Computed properties of MnAlB (Cmmm)

This crystal was derived from MnGaB (Cmmm) by replacing Ga by Al.

We optimised the atoms and lattice with plane-wave r2SCAN in our DFT code, keeping the symmetry. For comparison we relaxed it with the hybrid HSE06 (our DFT code), PBEsol (our DFT code) and the machine-learned potential MACE-MPA-0.

Computing times, on virtual CPUs of a shared AMD EPYC server
Method | k-points | One run
r2SCAN (our DFT code) | 14×14×14 | 1.8 min on 1 CPU
r2SCAN (GPAW) | 14×14×14 | not given
PBEsol (our DFT code) | 14×14×14 | 60 s on 1 CPU
r2SCAN+rVV10 (our DFT code) | 14×14×14 | 56 s on 1 CPU
HSE06 (our DFT code) | 11×11×11 | 32 s on 8 CPUs
RPA@PBEsol (VASP) | n/a | not given
MACE-MPA-0 | n/a | under 1 s on 1 CPU
PBEsol+DMFT (w2dynamics) | 12×12×12 | not given
One run is the wall time to compute the 6-atom cell from scratch, at fixed geometry with those k-points, plus any analysis of its bands, orbitals and charges, which differs between methods. The RPA's time for a cell covers about twenty starts of its program, on the primitive cell and several k-meshes, which count as one run. DMFT's k-points and times are for primitive cells, which can have fewer atoms, and one run covers its bands and all the iterations of its loop.

The properties listed below are for a state with no moment on Mn. The formation energy's elemental references include antiferromagnetic fcc Mn. HSE06 tends to make a metal's bands too wide and its moments too large, so a GGA is often nearer to measurement. The density of states is a broadened average over interpolated bands, and can be 20% or more from the value at the Fermi level itself.

The crystal is orthorhombic (Cmmm). Its primitive cell in fractional coordinates:
a, b, c = 2.796, 2.799, 8.45 Å; α, β, γ = 80.47°, 90°, 90°
B 0.5 0.7196 0.5608
B 0.5 0.2804 0.4392
Mn 0 0.8184 0.3631
Mn 0 0.1816 0.6369
Al 0.5 0.579 0.842
Al 0.5 0.421 0.158

Property | r2SCAN | HSE06 | PBEsol | MACE-MPA-0
Formation energy (eV/atom) | −0.272 | 0.149 | −0.428 | −0.436
Volume per atom (Å³) | 10.87 | 10.75 | 10.80 | 11.15
Bulk modulus (GPa) | n/a | n/a | 177 | 186
Density of states at E_F (states/eV per atom) | 0.37 | 0.09 | 0.50 | n/a
Shear modulus (GPa) | n/a | n/a | 66 | 93
Debye temperature from elasticity (K) | n/a | n/a | 563 | 668
Highest phonon at Γ (cm⁻¹) | n/a | n/a | 954 | 838

It has no band gap in r2SCAN, and the states at the Fermi level are mainly Mn d. It has none in HSE06 either. Dynamical mean-field theory (PBEsol+DMFT in w2dynamics; U = 6 eV and J = 0.76 eV on Mn d) describes the paramagnet at 600 K. Such results depend on U and J. The paramagnet is a Fermi liquid. It has a mass enhancement of 1.4 and no large unscreened d moment.

At 0 K, PBEsol finds no imaginary vibration at the zone centre. The RPA's numerical error is about 5 meV per atom in a crystal with a clear gap and 15 in one without (40 in a magnetic metal), or at times three times that, so it doesn't resolve smaller differences. Its formation energies count from magnetic elements whose own energies can be 0.1 to 0.2 eV per atom off. In RPA@PBEsol (VASP), at the r2SCAN geometry and so with some strain energy, this crystal's formation energy from the elements is −0.340 eV/atom.